Computed properties of SrRhGa (P4/nmm)

The starting structure is a calculated one from the Open Quantum Materials Database.

PBEsol: plane-wave DFT (our DFT code), gave the structure
HSE06: hybrid DFT (our DFT code), relaxed for itself

Computing times, on virtual CPUs of a shared Intel Xeon server
Method | k-points | One run
PBEsol (our DFT code) | 8×8×5 | 67 s on 1 CPU
r2SCAN (our DFT code) | 8×8×5 | 69 s on 1 CPU
MS-B86bl (VASP) | 8×8×5 | not given
HSE06 (our DFT code) | 7×7×4 | 94 s on 4 CPUs
HISS (our DFT code) | 7×7×4 | 2 min on 4 CPUs
PBEsol+DMFT (w2dynamics) | 8×8×6 | not given
One run is the wall time to compute the 6-atom cell from scratch, at fixed geometry with those k-points, plus any analysis of its bands, orbitals and charges, which differs between methods. DMFT's k-points and times are for primitive cells, which can have fewer atoms, and one run covers its bands and all the iterations of its loop.

The plasma energy is the unscreened one, from the bands' slopes on the Fermi surface, which was sampled on a fine grid of its own, and not on the k-mesh. It is not the plasmon's energy, which is shifted by transitions between bands. Among metals that have been measured, Drude fits to optical data mostly come within 10% of such values for simple and noble metals. They are up to about 40% lower for transition metals and their compounds, and lower still for strongly correlated ones. The mean over directions is a root mean square. The product ρλ of resistivity and mean free path follows from the Fermi surface alone, which was sampled on a fine grid of its own, and not on the k-mesh. It assumes one mean free path λ for all electrons, and gives neither ρ nor λ by itself. The smaller it is, the less resistivity a thin film's or wire's surfaces add. As a guide to real films it is rough: among metals that have been measured, fits to resistivity against thickness match it for some, and are larger for most, at times tenfold. The mean over directions is a harmonic one. HSE06 tends to make a metal's bands too wide and its moments too large, so a GGA is often nearer to measurement.

Formation energy (eV/atom): PBEsol gives −0.624, HSE06 gives −0.762
Volume per atom (Å³): PBEsol gives 23.20, HSE06 gives 24.35
Drude plasma energy (mean over directions), in eV: PBEsol gives 1.83
Resistivity times mean free path, ρλ (mean over directions), in 10⁻¹⁶ Ω m²: PBEsol gives 49.1

It has no band gap in PBEsol. It has none in HSE06 or HISS either. Dynamical mean-field theory (PBEsol+DMFT in w2dynamics; U = 4.5 eV and J = 0.67 eV on Rh d) describes the paramagnet at 600 K. Such results depend on U and J. The paramagnet is a Fermi liquid. It has a mass enhancement of 1.0 and no large unscreened d moment.

At 0 K, PBEsol finds no imaginary vibration in a supercell of 108 atoms.

The crystal is tetragonal (P4/nmm). Its primitive cell in extended XYZ format, in Å:
6
Lattice="4.3584 0 0 0 4.3584 0 0 0 7.3268" pbc="T T T"
Ga 2.179 0 6.106
Ga 0 2.179 1.221
Sr 2.179 0 2.256
Sr 0 2.179 5.071
Rh 0 0 0
Rh 2.179 2.179 0